Computed properties of MgMn2Rh3 (P4/mmm)

The starting structure is a calculated one from the Alexandria database (agm005790567).

Method
r2SCAN: meta-GGA DFT (VASP), gave the structure
PBEsol: plane-wave DFT (VASP), relaxed for itself
PET-OMat-S: machine-learned potential, relaxed for itself

Computing times, on virtual CPUs of a shared Intel Xeon server
Method | k-points | One run
r2SCAN (VASP) | 12×12×4 | not given
PBEsol (VASP) | 12×12×4 | not given
r2SCAN+SOC (VASP) | 12×12×4 | not given
MS1 (VASP) | 12×12×4 | not given
LAK (VASP) | 12×12×4 | not given
PET-OMat-S | n/a | under 1 s on 1 CPU
PBEsol+DMFT (w2dynamics) | 16×16×6 | 14 min on 8 CPUs
One run is the wall time to compute the 6-atom cell from scratch, at fixed geometry with those k-points, plus any analysis of its bands, orbitals and charges, which differs between methods. DMFT's k-points and times are for primitive cells, which can have fewer atoms, and one run covers its bands and all the iterations of its loop.

r2SCAN tends to overstate a metal's moments. The formation energy's elemental references include antiferromagnetic fcc Mn. Optical values are for the mean permittivity over polarisations, from direct transitions, broadened by 0.1 eV or more, and lack excitons, local fields and phonons. They have a k-mesh of their own (20×20×8), which can leave them a few per cent off. Free electrons have Gaussian fillings of 0.2 eV here, and an assumed damping of 0.1 eV. In tests on known metals, the reflectance of orange or red light was typically 5 points off, but up to 30 in coloured ones such as copper and gold. In tests on known crystals, the index and extinction at 193 nm were typically 0.1 off, and at times 0.6. Bulk MgMn2Rh3 was computed with parallel spins. At its relaxed geometry under PBEsol, the lower of two antiparallel starts ends within 15 meV per magnetic atom, so the true order is left open.

Structure
The crystal is tetragonal (P4/mmm). Its primitive cell in fractional coordinates:
a, b, c = 3.042, 3.042, 9.17 Å; α, β, γ = 90°, 90°, 90°
Mg 0 0 0
Mn 0 0 0.3361
Mn 0 0 0.6639
Rh 0.5 0.5 0.5
Rh 0.5 0.5 0.175
Rh 0.5 0.5 0.825

Properties
Formation energy (eV/atom): r2SCAN gives −0.447, PBEsol gives −0.211, PET-OMat-S gives −0.299
Spin moment per atom (μB): r2SCAN gives 1.35, PBEsol gives 1.25
Volume per atom (Å³): r2SCAN gives 14.14, PBEsol gives 13.69, PET-OMat-S gives 14.26
Reflectance at 589 nm (%): r2SCAN gives 58.0, PBEsol gives 57.9
Refractive index at 589 nm: r2SCAN gives 2.33, PBEsol gives 3.05
Extinction coefficient at 193 nm: r2SCAN gives 1.95, PBEsol gives 1.92

It has no band gap in r2SCAN, and the states at the Fermi level are mainly Rh d and Mn d. In GPAW, PBEsol gives a refractive index at 589 nm of 2.79 (while in VASP it gives 3.05). Dynamical mean-field theory (PBEsol+DMFT in w2dynamics; U = 6 eV and J = 0.76 eV on Mn d; U = 4.5 eV and J = 0.67 eV on Rh d) describes the paramagnet at 600 K. Such results depend on U and J. The paramagnet is a bad metal, in which d electrons of Mn scatter too strongly to form quasiparticles, so it has no mass enhancement. It has unscreened d moments of up to 3.8 μB.

Stability
At 0 K, PET-OMat-S finds no imaginary vibration in a supercell of 24 atoms.